Relaxed structures: ScIn3GaN5

In ScIn3GaN5, one In atom in 15 (site 1 of 3) was replaced by Al or Ge. All runs used one cell of 50 atoms, in which the atoms and the lattice relaxed.

ScIn3GaN5 (Imm2), relaxed in r2SCAN+rVV10:
{"group": "Imm2", "cell": {"a": 3.438, "b": 3.442, "c": 24.253}, "sites": [["Ga", "2a", 0, 0, 0.8024], ["In", "2a", 0, 0, 0.2076], ["In", "2a", 0, 0, 0.6016], ["In", "2a", 0, 0, 0.9955], ["N", "2b", 0, 0.5, 0.0486], ["N", "2b", 0, 0.5, 0.2606], ["N", "2b", 0, 0.5, 0.4418], ["N", "2b", 0, 0.5, 0.6545], ["N", "2b", 0, 0.5, 0.8442], ["Sc", "2a", 0, 0, 0.3932]]}

ScIn3GaN5 (Imm2), relaxed in r2SCANh:
{"group": "Imm2", "cell": {"a": 3.438, "b": 3.441, "c": 24.25}, "sites": [["Ga", "2a", 0, 0, 0.8022], ["In", "2a", 0, 0, 0.2075], ["In", "2a", 0, 0, 0.6016], ["In", "2a", 0, 0, 0.9957], ["N", "2b", 0, 0.5, 0.0486], ["N", "2b", 0, 0.5, 0.2604], ["N", "2b", 0, 0.5, 0.442], ["N", "2b", 0, 0.5, 0.6545], ["N", "2b", 0, 0.5, 0.8442], ["Sc", "2a", 0, 0, 0.3933]]}

Al substituting for In (site 1 of 3) in ScIn3GaN5 (Imm2), 1 in 15, relaxed in r2SCAN:
50
Lattice="-3.43 -6.8544 0 6.8599 -3.4271 0 1.7149 -5.1408 12.1025" pbc="T T T"
N -1.896 -6.85 1.052
N 5.326 -3.432 1.052
N 1.663 -6.858 1.154
N 5.145 -6.854 1.161
N 1.767 -3.423 1.154
In 1.729 -8.6 2.406
In 5.117 -8.593 2.411
In -1.729 -8.536 2.406
In 1.715 -5.141 2.438
In 5.173 -5.116 2.411
N 0 -8.568 3.687
N 3.421 -8.57 3.726
N -0.02 -5.151 3.704
N 3.45 -5.13 3.704
N 6.869 -5.138 3.726
In 0.002 -10.274 5.004
In 3.43 -10.282 5.024
In -0.002 -6.862 5.004
In 6.856 -6.86 5.004
In 3.434 -6.848 5.004
N 1.712 -10.281 6.314
N 5.148 -10.283 6.314
N 1.713 -6.854 6.3
N 5.145 -6.854 6.304
N 1.717 -3.427 6.3
Ga 1.718 -12.002 7.335
Ga 5.15 -11.996 7.336
Ga 1.71 -8.567 7.336
Ga 5.141 -8.561 7.335
Ga 1.715 -5.141 7.321
N 3.439 -12.015 8.364
N 0 -8.568 8.382
N 6.858 -8.572 8.352
N 3.421 -8.548 8.364
N 3.431 -5.136 8.352
Sc 3.43 -10.282 9.534
Sc -0.029 -10.297 9.573
Sc 6.881 -6.88 9.57
Sc 0.029 -6.839 9.573
Sc 3.409 -6.829 9.57
N 5.152 -10.327 10.705
N 1.707 -10.236 10.705
N 5.145 -6.854 10.701
N 5.139 -13.901 10.836
N 1.72 -6.662 10.836
In 5.124 -12.068 11.996
In 1.639 -11.974 11.989
In 5.221 -8.589 11.989
In 1.736 -8.495 11.996
Al 1.715 -5.141 12.001

Al substituting for In (site 1 of 3) in ScIn3GaN5 (Imm2), 1 in 15, relaxed in PBEsol:
50
Lattice="-3.423 -6.8387 0 6.8459 -3.4193 0 1.7115 -5.129 12.0625" pbc="T T T"
N -1.888 -6.834 1.05
N 5.31 -3.424 1.05
N 1.66 -6.842 1.144
N 1.763 -3.416 1.144
N 5.134 -6.839 1.152
In 1.725 -8.579 2.397
In 5.108 -8.572 2.402
In -1.725 -8.517 2.397
In 1.711 -5.129 2.426
In 5.161 -5.105 2.402
N 3.415 -8.55 3.712
N 0 -8.548 3.675
N -0.019 -5.139 3.69
N 3.442 -5.119 3.69
N 6.854 -5.127 3.712
In 0.001 -10.251 4.987
In 3.423 -10.258 5.006
In -0.001 -6.846 4.987
In 3.427 -6.832 4.988
In 6.842 -6.845 4.988
N 1.708 -10.257 6.294
N 5.138 -10.259 6.294
N 1.71 -6.839 6.281
N 5.134 -6.839 6.285
N 1.713 -3.419 6.281
Ga 1.715 -11.974 7.318
Ga 5.14 -11.968 7.318
Ga 1.706 -8.548 7.318
Ga 5.131 -8.542 7.318
Ga 1.711 -5.129 7.304
N 3.432 -11.987 8.346
N 6.844 -8.553 8.335
N 3.414 -8.529 8.346
N 3.425 -5.125 8.335
N 0 -8.548 8.363
Sc -0.029 -10.272 9.544
Sc 3.423 -10.258 9.506
Sc 6.867 -6.863 9.541
Sc 0.029 -6.824 9.544
Sc 3.402 -6.814 9.541
N 5.142 -10.303 10.663
N 1.704 -10.213 10.663
N 5.134 -6.839 10.659
N 5.129 -13.866 10.791
N 1.717 -6.65 10.791
In 5.113 -12.039 11.949
In 1.636 -11.947 11.944
In 5.21 -8.569 11.944
In 1.732 -8.477 11.949
Al 1.711 -5.129 11.959

Al substituting for In (site 1 of 3) in ScIn3GaN5 (Imm2), 1 in 15, relaxed in r2SCAN+rVV10:
50
Lattice="-3.4219 -6.8373 0 6.8436 -3.4185 0 1.7108 -5.1279 12.0717" pbc="T T T"
N -1.892 -6.832 1.05
N 5.314 -3.423 1.05
N 1.658 -6.841 1.151
N 5.133 -6.837 1.158
N 1.764 -3.415 1.151
In 1.725 -8.579 2.4
In 5.105 -8.571 2.405
In -1.725 -8.514 2.4
In 1.711 -5.128 2.432
In 5.16 -5.103 2.405
N 0 -8.547 3.679
N 3.413 -8.549 3.717
N -0.02 -5.138 3.695
N 3.442 -5.117 3.695
N 6.852 -5.125 3.717
In 3.422 -10.256 5.012
In 0.002 -10.248 4.992
In -0.002 -6.845 4.992
In 3.425 -6.831 4.992
In 6.84 -6.843 4.992
N 1.708 -10.255 6.299
N 5.136 -10.257 6.299
N 1.709 -6.837 6.285
N 5.133 -6.837 6.289
N 1.712 -3.419 6.285
Ga 1.714 -11.972 7.317
Ga 5.138 -11.966 7.317
Ga 1.705 -8.546 7.317
Ga 5.129 -8.54 7.317
Ga 1.711 -5.128 7.302
N 3.431 -11.985 8.341
N 6.842 -8.551 8.329
N 3.413 -8.527 8.341
N 3.423 -5.123 8.329
N 0 -8.547 8.358
Sc -0.029 -10.27 9.548
Sc 3.422 -10.256 9.509
Sc 6.865 -6.862 9.545
Sc 0.029 -6.823 9.548
Sc 3.401 -6.812 9.545
N 5.14 -10.302 10.678
N 1.703 -10.209 10.678
N 5.133 -6.837 10.674
N 5.127 -13.866 10.808
N 1.716 -6.645 10.808
In 5.111 -12.038 11.965
In 1.634 -11.944 11.959
In 5.209 -8.568 11.959
In 1.733 -8.474 11.965
Al 1.711 -5.128 11.971

Al substituting for In (site 1 of 3) in ScIn3GaN5 (Imm2), 1 in 15, relaxed in r2SCANh:
50
Lattice="-3.4211 -6.8367 0 6.842 -3.4183 0 1.7105 -5.1275 12.07" pbc="T T T"
N -1.888 -6.832 1.053
N 5.309 -3.423 1.053
N 1.659 -6.84 1.153
N 5.131 -6.837 1.161
N 1.762 -3.415 1.153
In 1.725 -8.577 2.401
In 5.103 -8.57 2.406
In -1.725 -8.514 2.401
In 1.71 -5.127 2.432
In 5.16 -5.103 2.406
N 0 -8.546 3.677
N 3.412 -8.548 3.716
N -0.02 -5.138 3.693
N 3.441 -5.117 3.693
N 6.851 -5.125 3.716
In 3.421 -10.255 5.009
In 0.002 -10.248 4.989
In -0.002 -6.844 4.989
In 3.425 -6.831 4.989
In 6.838 -6.843 4.989
N 1.707 -10.254 6.293
N 5.135 -10.256 6.293
N 1.709 -6.837 6.279
N 5.131 -6.837 6.283
N 1.712 -3.418 6.279
Ga 1.714 -11.971 7.312
Ga 5.137 -11.965 7.312
Ga 1.705 -8.545 7.312
Ga 5.128 -8.539 7.312
Ga 1.71 -5.127 7.297
N 3.43 -11.984 8.339
N 6.841 -8.55 8.327
N 3.412 -8.526 8.339
N 3.422 -5.123 8.327
N 0 -8.546 8.356
Sc -0.028 -10.27 9.548
Sc 3.421 -10.255 9.509
Sc 6.862 -6.862 9.544
Sc 0.028 -6.822 9.548
Sc 3.401 -6.811 9.544
N 5.139 -10.301 10.682
N 1.703 -10.209 10.682
N 5.131 -6.837 10.677
N 5.126 -13.862 10.811
N 1.716 -6.648 10.811
In 5.11 -12.036 11.968
In 1.636 -11.943 11.96
In 5.206 -8.567 11.96
In 1.731 -8.474 11.968
Al 1.71 -5.127 11.973

Ge substituting for In (site 1 of 3) in ScIn3GaN5 (Imm2), 1 in 15, relaxed in r2SCAN:
50
Lattice="-3.4419 -6.8632 0 6.8808 -3.4301 0 1.7195 -5.1467 12.124" pbc="T T T"
N -1.916 -6.858 1.032
N 5.355 -3.435 1.032
N 1.656 -6.866 1.149
N 1.783 -3.427 1.149
N 5.16 -6.862 1.159
In -1.735 -8.565 2.427
In 1.732 -8.592 2.427
In 5.13 -8.588 2.435
In 1.719 -5.147 2.45
In 5.19 -5.136 2.435
N -0.001 -8.578 3.693
N 3.429 -8.581 3.735
N -0.022 -5.16 3.71
N 3.461 -5.134 3.71
N 6.891 -5.142 3.735
In 0.002 -10.287 5.015
In 3.439 -10.293 5.035
In -0.005 -6.869 5.015
In 3.442 -6.853 5.015
In 6.877 -6.87 5.015
N 1.717 -10.292 6.334
N 5.161 -10.295 6.334
N 1.716 -6.861 6.318
N 5.16 -6.862 6.322
N 1.723 -3.432 6.318
Ga 1.723 -12.016 7.343
Ga 5.163 -12.012 7.343
Ga 1.715 -8.575 7.343
Ga 5.154 -8.571 7.343
Ga 1.719 -5.147 7.328
N 3.45 -12.034 8.384
N -0.001 -8.578 8.403
N 3.428 -8.552 8.384
N 6.877 -8.583 8.373
N 3.443 -5.14 8.373
Sc 3.439 -10.293 9.537
Sc -0.019 -10.306 9.575
Sc 0.016 -6.85 9.575
Sc 6.891 -6.888 9.57
Sc 3.429 -6.835 9.57
N 5.169 -10.345 10.707
N 1.709 -10.242 10.707
N 5.16 -6.862 10.7
N 5.153 -13.936 10.879
N 1.725 -6.651 10.879
In 5.134 -12.056 12.04
In 1.657 -11.988 11.994
In 5.221 -8.599 11.994
In 1.744 -8.53 12.04
Ge 1.719 -5.147 12.029

Ge substituting for In (site 1 of 3) in ScIn3GaN5 (Imm2), 1 in 15, relaxed in PBEsol:
50
Lattice="-3.4345 -6.8474 0 6.8658 -3.4221 0 1.7156 -5.1347 12.0831" pbc="T T T"
N -1.905 -6.843 1.033
N 5.336 -3.427 1.033
N 1.653 -6.85 1.14
N 5.149 -6.846 1.149
N 1.779 -3.419 1.14
In 1.728 -8.57 2.417
In 5.12 -8.566 2.425
In -1.731 -8.547 2.417
In 1.716 -5.135 2.438
In 5.177 -5.125 2.425
N -0.002 -8.558 3.68
N 3.422 -8.561 3.72
N -0.021 -5.147 3.695
N 3.452 -5.122 3.695
N 6.875 -5.131 3.72
In 0.001 -10.264 4.997
In 3.431 -10.269 5.017
In -0.004 -6.853 4.997
In 6.862 -6.854 4.998
In 3.435 -6.837 4.998
N 1.712 -10.269 6.312
N 5.15 -10.27 6.312
N 1.713 -6.845 6.296
N 5.149 -6.846 6.301
N 1.718 -3.424 6.296
Ga 1.72 -11.988 7.325
Ga 5.152 -11.984 7.323
Ga 1.711 -8.555 7.323
Ga 5.143 -8.551 7.325
Ga 1.716 -5.135 7.31
N 3.442 -12.006 8.365
N -0.002 -8.558 8.383
N 6.862 -8.563 8.355
N 3.421 -8.533 8.365
N 3.435 -5.128 8.355
Sc -0.021 -10.282 9.545
Sc 3.431 -10.269 9.507
Sc 6.877 -6.871 9.541
Sc 0.017 -6.835 9.545
Sc 3.42 -6.821 9.541
N 5.158 -10.32 10.664
N 1.705 -10.219 10.664
N 5.149 -6.846 10.658
N 5.142 -13.901 10.834
N 1.721 -6.638 10.834
In 1.653 -11.96 11.948
In 5.21 -8.579 11.948
In 5.123 -12.027 11.992
In 1.74 -8.512 11.992
Ge 1.716 -5.135 11.989

Ge substituting for In (site 1 of 3) in ScIn3GaN5 (Imm2), 1 in 15, relaxed in r2SCAN+rVV10:
50
Lattice="-3.4336 -6.8458 0 6.8639 -3.4212 0 1.7152 -5.1335 12.092" pbc="T T T"
N -1.911 -6.841 1.031
N 5.341 -3.426 1.031
N 1.65 -6.849 1.147
N 1.78 -3.418 1.147
N 5.147 -6.844 1.155
In 1.728 -8.571 2.42
In 5.118 -8.566 2.428
In -1.731 -8.542 2.42
In 1.715 -5.133 2.444
In 5.177 -5.122 2.428
N -0.002 -8.556 3.684
N 3.42 -8.559 3.725
N -0.022 -5.147 3.7
N 3.452 -5.12 3.7
N 6.874 -5.129 3.725
In 0.001 -10.261 5.003
In 3.43 -10.267 5.023
In -0.005 -6.852 5.003
In 6.86 -6.853 5.003
In 3.434 -6.836 5.003
N 1.712 -10.266 6.318
N 5.149 -10.268 6.318
N 1.712 -6.844 6.302
N 5.147 -6.844 6.306
N 1.718 -3.423 6.302
Ga 1.719 -11.985 7.324
Ga 5.15 -11.981 7.323
Ga 1.711 -8.553 7.323
Ga 5.142 -8.549 7.324
Ga 1.715 -5.134 7.308
N 6.861 -8.561 8.349
N 3.434 -5.127 8.349
N 3.441 -12.004 8.36
N -0.002 -8.556 8.378
N 3.42 -8.53 8.36
Sc -0.021 -10.28 9.549
Sc 3.43 -10.267 9.511
Sc 6.875 -6.87 9.545
Sc 0.017 -6.833 9.549
Sc 3.42 -6.818 9.545
N 5.157 -10.319 10.678
N 1.704 -10.215 10.678
N 5.147 -6.844 10.672
N 5.14 -13.9 10.85
N 1.72 -6.634 10.85
In 1.651 -11.956 11.963
In 5.121 -12.026 12.008
In 5.209 -8.578 11.963
In 1.74 -8.508 12.008
Ge 1.715 -5.134 11.999
